Crystal record: Mn5S4Se (R3m)

Mn5S4Se was derived from Cd5S4Se (R3m; itself made from CdS by substitution) by replacing Cd by Mn.

Method
The geometry is from PBEsol (VASP, 500 eV cutoff) under symmetry constraints. Single-point runs followed with LAK (VASP). Values from the machine-learned potential MACE-MPA-0 follow a separate relaxation.

Computing times, on virtual CPUs of a shared server
Method | k-points | One run
PBEsol (VASP) | 8×8×8 | 6.8 min on 16 CPUs
LAK (VASP) | 8×8×8 | 46 min on 16 CPUs
MACE-MPA-0 | n/a | under 1 s on 1 CPU
One run is the wall time to compute the 10-atom cell from scratch, at fixed geometry with those k-points, plus any analysis of its bands, orbitals and charges, which differs between methods.

The density of states is a broadened average over interpolated bands, and can be 20% or more from the value at the Fermi level itself. The formation energy's elemental references include antiferromagnetic fcc Mn and the S8 molecule. The spins were started parallel, and another order may lie lower.

Structure
The crystal is trigonal (R3m). Its primitive cell in POSCAR format:
Mn5S4Se
1.0
1.9601 3.395 0
-1.9601 3.395 0
0 -2.2633 16.0561
S Se Mn
4 1 5
Direct
0.9478 0.9478 0.8434
0.5491 0.5491 0.6473
0.1505 0.1505 0.4515
0.7519 0.7519 0.2558
0.3509 0.3509 0.0526
0.9967 0.9967 0.9901
0.5985 0.5985 0.7956
0.2 0.2 0.6001
0.8015 0.8015 0.4045
0.403 0.403 0.2091

Stability
At 0 K, MACE-MPA-0 finds no imaginary vibration in a supercell of 40 atoms.

Properties
Property | Method and value
Band gap (eV) | PBEsol gives 0.00, LAK gives 0.31
Formation energy (eV/atom) | PBEsol gives −0.319, MACE-MPA-0 gives −0.494
Spin moment per atom (μB) | PBEsol gives 2.36, LAK gives 2.50
Volume per atom (Å³) | PBEsol gives 21.37, MACE-MPA-0 gives 23.58
Bulk modulus (GPa) | MACE-MPA-0 gives 31
Density of states at E_F (states/eV per atom) | PBEsol gives 0.62

It has no band gap in PBEsol, and the states at the Fermi level are mainly Mn d.